Tetragonal Sr2MnS4 from first principles

The starting structure is that of Sr2CrO4 (I4/mmm), with O replaced by S and Cr replaced by Mn.

Method
The geometry is from PBEsol (VASP, 500 eV cutoff) under symmetry constraints. Values from the machine-learned potential PET-OMat-S follow a separate relaxation.

Computing times, on virtual CPUs of a shared server
Method | k-points | One run
PBEsol (VASP) | 9×9×9 | 3.5 min on 4 CPUs
PET-OMat-S | n/a | under 1 s on 1 CPU
One run is the wall time to compute the 7-atom cell from scratch, at fixed geometry with those k-points, plus any analysis of its bands, orbitals and charges, which differs between methods.

A machine-learned potential finds that this structure, once disturbed, distorts and gains at least 12 meV per atom. The density of states is a broadened average over interpolated bands, and can be 20% or more from the value at the Fermi level itself. The formation energy's elemental references include antiferromagnetic fcc Mn and the S8 molecule. The spins were started parallel, and another order may lie lower.

Structure
data_Sr2MnS4
_symmetry_space_group_name_H-M 'I4/mmm'
_symmetry_Int_Tables_number 139
_cell_length_a 4.537
_cell_length_b 4.537
_cell_length_c 14.761
_cell_angle_alpha 90
_cell_angle_beta 90
_cell_angle_gamma 90
loop_
_atom_site_label
_atom_site_fract_x
_atom_site_fract_y
_atom_site_fract_z
S1 0 0 0.1613
S2 0 0.5 0
Mn1 0 0 0
Sr1 0 0 0.3585

Stability
At 0 K, PET-OMat-S finds it unstable, with imaginary vibration at the zone centre (down to 50i cm⁻¹).

Properties
Property | PBEsol | PET-OMat-S
Formation energy (eV/atom) | −1.379 | −1.339
Spin moment per atom (μB) | 0.45 | n/a
Volume per atom (Å³) | 21.70 | 22.93
Bulk modulus (GPa) | n/a | 54
Density of states at E_F (states/eV per atom) | 0.43 | n/a

It has no band gap in PBEsol, and the states at the Fermi level are mainly S p.